Zn2SO4 (P2/c)

The starting structure is that of Hg2SO4 (P2/c), with Hg replaced by Zn.

Structure relaxed by PBE+D3(BJ) in the program VASP. Also run on that structure: the hybrid PBE0@PBE (GPAW). Relaxed separately: the machine-learned potential MACE-MPA-0+D3(BJ).

Computing times, on virtual CPUs of a shared server
Method | k-points | One run
PBE+D3(BJ) (VASP) | 4×5×3 | not given
r2SCAN+rVV10 (VASP) | 4×5×3 | not given
PBE0@PBE (GPAW) | 3×3×2 | 3.3 min on 4 CPUs
MACE-MPA-0+D3(BJ) | n/a | under 1 s on 1 CPU
One run is the wall time to compute the 14-atom cell from scratch, at fixed geometry with those k-points, plus any analysis of its bands, orbitals and charges, which differs between methods.

The PBE0@PBE k-mesh misses a band edge, which was reached by a step of 0.83 eV along the PBE+D3(BJ) bands. The formation energy's elemental references include the S8 molecule.

The crystal is monoclinic (P2/c). Its primitive cell in extended XYZ format, in Å:
14
Lattice="5.5181 0 -0.0001 0 4.4027 0 -0.5715 0 8.1542" pbc="T T T"
O 2.461 0.978 3.24
O 2.771 0.978 0.837
O 2.486 3.425 4.915
O 2.175 3.425 7.317
O 1.395 2.691 1.877
O 3.838 2.691 2.2
O 1.109 1.711 5.954
O 3.552 1.711 6.278
S 2.33 2.524 6.116
S 2.616 1.879 2.039
Zn 4.17 4.04 3.81
Zn 1.063 4.04 0.267
Zn 0.777 0.362 4.344
Zn 3.884 0.362 7.887

Property | Method and value
Band gap (eV) | PBE+D3(BJ) gives 2.47, PBE0@PBE gives 4.30
Formation energy (eV/atom) | PBE+D3(BJ) gives −1.193, MACE-MPA-0+D3(BJ) gives −1.310
Volume per atom (Å³) | PBE+D3(BJ) gives 14.15, MACE-MPA-0+D3(BJ) gives 14.37
Bulk modulus (GPa) | PBE+D3(BJ) gives 52

In PBE+D3(BJ) the gap is indirect; the valence edge is mainly Zn s, O p and Zn p; the conduction edge is mainly Zn s and O s.

At 0 K, PBE+D3(BJ) finds no imaginary vibration at the zone centre, though MACE-MPA-0+D3(BJ) finds it unstable against strain.